Relaxed structures: ZnPbO2

A uniaxial stress strained ZnPbO2 along [100]. Positive strain is tensile. Indices refer to the conventional cell of the ordered crystal (P4mm). The atoms and the rest of the lattice relaxed, so that the only stress is the imposed one.

ZnPbO2 (P4mm), -2% uniaxial strain along [100], relaxed in rev-vdW-DF2 (VASP):
{"group": "Pmm2", "cell": {"a": 3.929, "b": 4.086, "c": 4.074}, "sites": [["O", "1b", 0, 0.5, 0.9582], ["O", "1c", 0.5, 0, 0.9279], ["Pb", "1a", 0, 0, 0.255], ["Zn", "1d", 0.5, 0.5, 0.859]]}

ZnPbO2 (P4mm), -1% uniaxial strain along [100], relaxed in rev-vdW-DF2 (VASP):
{"group": "Pmm2", "cell": {"a": 3.969, "b": 4.048, "c": 4.076}, "sites": [["O", "1b", 0, 0.5, 0.9506], ["O", "1c", 0.5, 0, 0.9353], ["Pb", "1a", 0, 0, 0.2548], ["Zn", "1d", 0.5, 0.5, 0.8592]]}

ZnPbO2 (P4mm), +1% uniaxial strain along [100], relaxed in rev-vdW-DF2 (VASP):
{"group": "Pmm2", "cell": {"a": 3.97, "b": 4.049, "c": 4.073}, "sites": [["O", "1b", 0, 0.5, 0.0494], ["O", "1c", 0.5, 0, 0.0649], ["Pb", "1a", 0, 0, 0.7451], ["Zn", "1d", 0.5, 0.5, 0.1407]]}

ZnPbO2 (P4mm), +2% uniaxial strain along [100], relaxed in rev-vdW-DF2 (VASP):
{"group": "Pmm2", "cell": {"a": 3.933, "b": 4.089, "c": 4.068}, "sites": [["O", "1b", 0, 0.5, 0.0421], ["O", "1c", 0.5, 0, 0.0721], ["Pb", "1a", 0, 0, 0.745], ["Zn", "1d", 0.5, 0.5, 0.1408]]}

ZnPbO2 (P4mm), +2% uniaxial strain along [100], other dimensions held, relaxed in rev-vdW-DF2 (VASP):
{"group": "Pmm2", "cell": {"a": 4.009, "b": 4.089, "c": 4.073}, "sites": [["O", "1b", 0, 0.5, 0.0508], ["O", "1c", 0.5, 0, 0.0644], ["Pb", "1a", 0, 0, 0.7489], ["Zn", "1d", 0.5, 0.5, 0.1359]]}
